GaSeS (Pmna)

GaSeS was modelled from InSeS (P21/c) by replacing In by Ga.

r2SCAN: meta-GGA DFT (our DFT code), gave the structure
HSE06: hybrid DFT (our DFT code), at the r2SCAN geometry

Computing times, on virtual CPUs of a shared AMD EPYC server
Method | k-points | One run
r2SCAN (our DFT code) | 5×3×4 | 53 s on 1 CPU
revTPSS (VASP) | 5×3×4 | not given
TASK (GPAW) | 5×3×4 | not given
HISS (our DFT code) | 3×2×2 | 65 s on 1 CPU
HSE06 (our DFT code) | 3×2×2 | 58 s on 1 CPU
One run is the wall time to compute the 12-atom cell from scratch, at fixed geometry with those k-points, plus any analysis of its bands, orbitals and charges, which differs between methods.

The formation energy's elemental references include the S8 molecule. For the thermal conductivity, force constants were fitted to randomly displaced supercells, with k-meshes of their own, for the phonons' Boltzmann equation with three-phonon, four-phonon and isotope scattering. The crystal is perfect, ordered and at its 0 K volume, and conduction and scattering by electrons are left out. With r2SCAN or PBEsol, half of about 90 measured crystals came within a fifth and nine in ten within a factor of 2, not counting the softest and most anharmonic, for which no value is given. Heat that tunnels between modes is added, by Wigner's formula. Where vibrations are sensitive to thermal motion, as here, PBEsol has typically come out a sixth too low. A random alloy can conduct several times less than an ordered one, and tens of times less if its masses differ widely. A learned potential lacks long-range dipole forces, and is typically 10 to 25% from DFT.

The crystal is orthorhombic (Pmna). Its primitive cell in extended XYZ format, in Å:
12
Lattice="4.9175 0 0.0908 0 9.6225 0 -0.1143 0 6.1886" pbc="T T T"
S 0.738 6.373 0.014
S 4.18 3.25 0.077
S 4.122 1.562 3.171
S 0.681 8.061 3.108
Se 1.639 0.903 0.03
Se 3.278 8.719 0.061
Se 3.221 5.715 3.155
Se 1.582 3.908 3.125
Ga -0.088 4.811 4.749
Ga -0.027 4.811 1.44
Ga -0.084 0 4.534
Ga -0.031 0 1.654

Method | Band gap (eV) | Formation energy (eV/atom) | Volume per atom (Å³) | Mean lattice thermal conductivity at 300 K (W/(m K))
r2SCAN | 1.67 | −0.576 | 24.41 | 2.52
HSE06 | 2.23 | n/a | n/a | n/a

In r2SCAN the gap is indirect; the valence edge is mainly Se p and S p.

At 0 K, r2SCAN finds no imaginary vibration at the zone centre.